Magnetic moments of MgNiGeO4 (Imma)

The starting structure is that of Mg2SnO4 (Imma), with the Mg on one of its sites replaced by Ni, and Sn replaced by Ge.

Method
VASP relaxed the atoms and the lattice in PBE+U, with PBE PAW potentials (O, Mg, Ni_pv, Ge_d), a 520 eV cutoff, Gaussian smearing of 0.05 eV, U = 6.2 eV on Ni d and 4×4×4 k-points along the computed cell's own vectors. r2SCAN was run once at that geometry, with no U, from the same starting spins. The spins are collinear and spin–orbit coupling is left out, so no moment has an orbital part. An atom's moment is the part within a sphere round it, so the atoms' moments needn't add up to the cell's. In a test, such moments on V to Ni lay typically 0.2 to 0.4 μB from measured ordered moments. In a test, a search of spin orders like the one below ended with antiparallel spins for three in four known antiferromagnets, and with parallel ones for seven in eight ferromagnets.

Computing times, on virtual CPUs of a shared server
Method | k-points | Work | Runs | Total CPU time
PBE+U (VASP) | 4×4×4 | 1 cell of 28 atoms, relaxed | 6 | 3.8 h
r2SCAN (VASP) | 4×4×4 | 1 cell of 28 atoms, fixed geometry | 1 | 2.1 h
A total includes any relaxation, mostly from another method's geometry, and further runs for band edges, spin states, other properties or references, whose cells and meshes can differ.

The PBE+U formation energy is against the pure elements, each relaxed by the same method but with no U on Ni. It includes the fitted corrections of Wang et al. (2021) that the Materials Project uses: −0.687 eV for each O and −2.541 eV for each Ni. In a test on known compounds, such values lay typically 0.05 eV per atom from measured enthalpies, and over 0.18 in one case of ten. It doesn't show whether the crystal is stable against other compounds.

Results
Property | Method and value
Net spin moment of the 28-atom cell | PBE+U gives 0.00 μB, r2SCAN gives 0.00 μB
Formation energy | PBE+U gives −2.189 eV/atom
Volume | PBE+U gives 10.63 Å³ per atom

In PBE+U the state given has antiparallel spins that cancel, and a gap at the computed k-points. Its spins started with sizes of 3 μB on Ni. The cell was doubled to hold this order. The crystal was first relaxed from a start with parallel spins, and two other patterns of signs were then tried at that geometry. The lower lay 2 meV per atom of Ni below the first state, so it was relaxed in its turn and is the one given. The first had parallel spins, with a net moment of 8.00 μB for this cell. So small a difference leaves the true order open. The relaxation kept the symmetry of the atoms and their starting spins. Any distortions of under 0.02 Å were then averaged out.

Structure
The crystal is orthorhombic (Imma). Its 28-atom cell in JSON:
{"lattice_angstrom": [[5.9344, 0.0, 0.0], [-2.9672, 2.967, 4.2273], [2.9672, -8.9009, 4.2273]], "species": ["O", "O", "O", "O", "O", "O", "O", "O", "O", "O", "O", "O", "O", "O", "O", "O", "Mg", "Mg", "Mg", "Mg", "Ni", "Ni", "Ni", "Ni", "Ge", "Ge", "Ge", "Ge"], "fractional": [[0.1509, 0.8731, 0.1244], [0.383, 0.6619, 0.896], [0.5978, 0.8731, 0.1244], [0.146, 0.4249, 0.133], [0.854, 0.5751, 0.867], [0.617, 0.3381, 0.104], [0.4022, 0.1269, 0.8756], [0.8491, 0.1269, 0.8756], [0.6509, 0.3731, 0.6244], [0.883, 0.1619, 0.396], [0.0978, 0.3731, 0.6244], [0.646, 0.9249, 0.633], [0.354, 0.0751, 0.367], [0.117, 0.8381, 0.604], [0.9022, 0.6269, 0.3756], [0.3491, 0.6269, 0.3756], [0.5559, 0.4176, 0.3059], [0.4441, 0.5824, 0.6941], [0.0559, 0.9176, 0.8059], [0.9441, 0.0824, 0.1941], [0.0, 0.5, 0.0], [0.5, 0.5, 0.0], [0.5, 0.0, 0.5], [0.0, 0.0, 0.5], [0.5, 0.0, 0.0], [0.25, 0.75, 0.25], [0.0, 0.5, 0.5], [0.75, 0.25, 0.75]]}

Spin moments in μB, in the same order of atoms:
PBE+U: 0.03 0.06 0.03 0.06 0.06 0.06 0.03 0.03 −0.03 −0.06 −0.03 −0.06 −0.06 −0.06 −0.03 −0.03 0.00 0.00 0.00 0.00 1.77 1.77 −1.77 −1.77 0.00 0.00 0.00 0.00
r2SCAN: 0.05 0.10 0.05 0.10 0.10 0.10 0.05 0.05 −0.05 −0.10 −0.05 −0.10 −0.10 −0.10 −0.05 −0.05 0.00 0.00 0.00 0.00 1.66 1.66 −1.66 −1.66 −0.01 0.00 0.01 0.00